Computed properties of ZnIr2Te4 (Fd-3m)

ZnIr2Te4 was modelled from ZnIr2Se4 (Fd-3m) by replacing Se by Te.

The geometry is from r2SCAN (our DFT code, 500 eV cutoff) under symmetry constraints. Single-point runs followed with the hybrid HSE06 (VASP).

Computing times, on virtual CPUs of a shared AMD EPYC server
Method | k-points | One run
r2SCAN (our DFT code) | 4×4×4 | 47 s on 1 CPU
LAK (VASP) | 4×4×4 | not given
rMGGAC (VASP) | 4×4×4 | not given
SCAN0 (VASP) | 2×2×2 | not given
HSE06 (VASP) | 2×2×2 | not given
One run is the wall time to compute the 14-atom cell from scratch, at fixed geometry with those k-points, plus any analysis of its bands, orbitals and charges, which differs between methods.

Spin-orbit coupling is left out of the properties listed below, though the crystal holds Ir and Te. For the thermal conductivity, force constants were fitted to randomly displaced supercells, with k-meshes of their own, for the phonons' Boltzmann equation with three-phonon, four-phonon and isotope scattering. The crystal is perfect, ordered and at its 0 K volume, and conduction and scattering by electrons are left out. With r2SCAN or PBEsol, half of about 90 measured crystals came within a fifth and nine in ten within a factor of 2, not counting the softest and most anharmonic, for which no value is given. A learned potential lacks long-range dipole forces, and is typically 10 to 25% from DFT.

Property | Method and value
Band gap (eV) | r2SCAN gives 0.69, HSE06 gives 1.06
Formation energy (eV/atom) | r2SCAN gives −0.347
Volume per atom (Å³) | r2SCAN gives 25.43
Mean lattice thermal conductivity at 300 K (W/(m K)) | r2SCAN gives 11.9

In r2SCAN the gap is indirect; the valence edge is mainly Te p. SCAN0 typically makes a semiconductor's gap 0.7 eV too wide. The hybrid SCAN0 in the program VASP disagrees on the band gap, giving 1.67 eV. The machine-learned potential PET-OMAD-S disagrees on the mean lattice thermal conductivity at 300 K, giving 7.7 W/(m K).

At 0 K, r2SCAN finds no imaginary vibration at the zone centre.

The crystal is cubic (Fd-3m). Its primitive cell in extended XYZ format, in Å:
14
Lattice="0 5.6251 5.6251 5.6251 0 5.6251 5.6251 5.6251 0" pbc="T T T"
Zn 8.438 8.438 8.438
Zn 5.625 5.625 5.625
Te 10 10 10
Te 4.062 4.062 4.062
Te 4.062 7.188 7.188
Te 10 6.875 6.875
Te 6.875 6.875 10
Te 7.188 7.188 4.062
Te 7.188 4.062 7.188
Te 6.875 10 6.875
Ir 1.406 1.406 1.406
Ir 1.406 4.219 4.219
Ir 4.219 4.219 1.406
Ir 4.219 1.406 4.219